Relaxed structures: Ti5MoCu2

In Ti5MoCu2, every Ti atom was replaced by Mn, Zr or Hf. Each began in the structure of Ti5MoCu2, and the atoms and the lattice relaxed within its symmetry.

Ti5MoCu2 (I4/mmm), relaxed in PBEsol (VASP):
{"group": "I4/mmm", "cell": {"a": 4.445, "c": 12.052}, "sites": [["Cu", "4e", 0, 0, 0.248], ["Mo", "2b", 0, 0, 0.5], ["Ti", "2a", 0, 0, 0], ["Ti", "8g", 0, 0.5, 0.1254]]}

Zr5MoCu2 (I4/mmm), relaxed in PBEsol (VASP):
{"group": "I4/mmm", "cell": {"a": 4.783, "c": 12.757}, "sites": [["Cu", "4e", 0, 0, 0.2497], ["Mo", "2b", 0, 0, 0.5], ["Zr", "2a", 0, 0, 0], ["Zr", "8g", 0, 0.5, 0.1284]]}

Hf5MoCu2 (I4/mmm), relaxed in PBEsol (VASP):
{"group": "I4/mmm", "cell": {"a": 4.618, "c": 13.422}, "sites": [["Cu", "4e", 0, 0, 0.2479], ["Hf", "2a", 0, 0, 0], ["Hf", "8g", 0, 0.5, 0.1308], ["Mo", "2b", 0, 0, 0.5]]}

Zr5MoCu2 (I4/mmm), held on the lattice of Ti5MoCu2, relaxed in r2SCAN (VASP):
{"group": "I4/mmm", "cell": {"a": 4.462, "c": 12.331}, "sites": [["Cu", "4e", 0, 0, 0.2506], ["Mo", "2b", 0, 0, 0.5], ["Zr", "2a", 0, 0, 0], ["Zr", "8g", 0, 0.5, 0.1304]]}

Zr5MoCu2 (I4/mmm), held on the lattice of Ti5MoCu2, relaxed in PBEsol (VASP):
{"group": "I4/mmm", "cell": {"a": 4.445, "c": 12.052}, "sites": [["Cu", "4e", 0, 0, 0.2511], ["Mo", "2b", 0, 0, 0.5], ["Zr", "2a", 0, 0, 0], ["Zr", "8g", 0, 0.5, 0.13]]}
